Relaxed structures: Cs2O

Films of Cs2O with (11-20) faces were cut to different thicknesses. Each has the bulk's composition, and bare surfaces. The in-plane lattice was held at the bulk's, and all atoms relaxed.

Cs2O (R-3m), relaxed in r2SCAN (VASP):
{"group": "R-3m", "cell": {"a": 4.204, "c": 20.219}, "sites": [["Cs", "6c", 0, 0, 0.2585], ["O", "3a", 0, 0, 0]]}

Cs2O (R-3m), relaxed in PBE (CP2K) (doubtful: it relaxed to a cell whose proportions differ from the given one's by over 8%):
{"group": "R-3m", "cell": {"a": 4.294, "c": 22.654}, "sites": [["Cs", "6c", 0, 0, 0.2653], ["O", "3a", 0, 0, 0]]}

The (11-20) surface of Cs2O (R-3m), 4.1 Å film, relaxed in r2SCAN (VASP):
6
Lattice="7.1501 -0.0932 0 -2.3837 6.883 0 0 0 15.0626" pbc="T T F"
Cs 0.677 2.103 6.131
Cs 4.09 4.687 6.131
O -1.192 3.441 7.454
O 0 0 7.609
Cs 5.282 1.245 8.931
Cs -0.515 5.544 8.931

The (11-20) surface of Cs2O (R-3m), 4.1 Å film, relaxed in PBE (CP2K):
6
Lattice="7.9448 0.128 0 -2.4338 7.0275 0 0 0 15.0626" pbc="T T F"
Cs 0.719 2.21 6.152
Cs 4.792 4.945 6.152
O 0 0 7.531
O -1.217 3.514 7.532
Cs 6.009 1.432 8.911
Cs -0.498 5.724 8.911

The (11-20) surface of Cs2O (R-3m), 6.2 Å film, relaxed in r2SCAN (VASP):
9
Lattice="7.1501 -0.0932 0 -2.3837 6.883 0 0 0 17.1252" pbc="T T F"
Cs 0.753 1.789 6.359
Cs 4.013 5.001 6.359
O -1.192 3.441 6.72
O 0 0 8.563
Cs 4.814 1.597 8.563
Cs -0.047 5.193 8.563
O -1.192 3.441 10.405
Cs 0.753 1.789 10.766
Cs 4.013 5.001 10.766

The (11-20) surface of Cs2O (R-3m), 6.2 Å film, relaxed in PBE (CP2K):
9
Lattice="7.9448 0.128 0 -2.4338 7.0275 0 0 0 17.1252" pbc="T T F"
Cs 0.763 1.852 6.299
Cs 4.748 5.303 6.299
O -1.217 3.514 6.705
O 0 0 8.563
Cs 5.57 1.819 8.563
Cs -0.059 5.337 8.563
O -1.217 3.514 10.42
Cs 0.763 1.852 10.826
Cs 4.748 5.303 10.826

The (11-20) surface of Cs2O (R-3m), 8.3 Å film, relaxed in r2SCAN (VASP):
12
Lattice="7.1501 -0.0932 0 -2.3837 6.883 0 0 0 19.1878" pbc="T T F"
Cs 0.717 1.828 6.227
Cs 4.049 4.962 6.227
O -1.192 3.441 6.984
O 0 0 8.188
Cs 4.919 1.57 8.743
Cs -0.153 5.219 8.743
Cs 1.039 1.778 10.444
Cs 3.727 5.012 10.444
O -1.192 3.441 11
O 0 0 12.204
Cs 5.241 1.52 12.961
Cs -0.475 5.27 12.961

The (11-20) surface of Cs2O (R-3m), 8.3 Å film, relaxed in PBEsol (VASP):
12
Lattice="7.2827 0.0019 0 -2.3382 6.7513 0 0 0 19.1878" pbc="T T F"
Cs 0.675 1.814 6.252
Cs 4.269 4.94 6.252
O -1.169 3.376 7.135
O 0 0 8.161
Cs 5.077 1.583 8.808
Cs -0.133 5.17 8.808
Cs 1.037 1.794 10.38
Cs 3.908 4.959 10.38
O -1.169 3.376 11.027
O 0 0 12.053
Cs 5.438 1.564 12.936
Cs -0.494 5.189 12.936

The (11-20) surface of Cs2O (R-3m), 8.3 Å film, relaxed in PBE (CP2K):
12
Lattice="7.9448 0.128 0 -2.4338 7.0275 0 0 0 19.1878" pbc="T T F"
Cs 0.707 1.895 6.13
Cs 4.804 5.261 6.13
O -1.217 3.514 6.979
O 0 0 8.111
Cs 5.668 1.785 8.708
Cs -0.157 5.371 8.708
Cs 1.06 1.857 10.48
Cs 4.451 5.299 10.48
O -1.217 3.514 11.077
O 0 0 12.208
Cs 6.021 1.747 13.058
Cs -0.51 5.408 13.058

The (11-20) surface of Cs2O (R-3m), 10.3 Å film, relaxed in r2SCAN (VASP):
15
Lattice="7.1501 -0.0932 0 -2.3837 6.883 0 0 0 21.2504" pbc="T T F"
Cs 0.763 1.792 6.276
Cs 4.003 4.997 6.276
O -1.192 3.441 6.752
O 0 0 8.368
Cs 4.856 1.635 8.577
Cs -0.089 5.154 8.577
Cs 0.956 1.653 10.625
O -1.192 3.441 10.625
Cs 3.811 5.137 10.625
Cs 4.856 1.635 12.674
Cs -0.089 5.154 12.674
O 0 0 12.882
O -1.192 3.441 14.498
Cs 0.763 1.792 14.974
Cs 4.003 4.997 14.974

The (11-20) surface of Cs2O (R-3m), 10.3 Å film, relaxed in PBE (CP2K):
15
Lattice="7.9448 0.128 0 -2.4338 7.0275 0 0 0 21.2504" pbc="T T F"
Cs 0.762 1.847 6.16
Cs 4.749 5.309 6.16
O -1.217 3.514 6.695
O 0 0 8.305
Cs 5.61 1.875 8.527
Cs -0.099 5.28 8.527
Cs 0.976 1.706 10.625
O -1.217 3.514 10.625
Cs 4.535 5.449 10.625
Cs 5.61 1.875 12.724
Cs -0.099 5.28 12.724
O 0 0 12.945
O -1.217 3.514 14.555
Cs 0.762 1.847 15.09
Cs 4.749 5.309 15.09
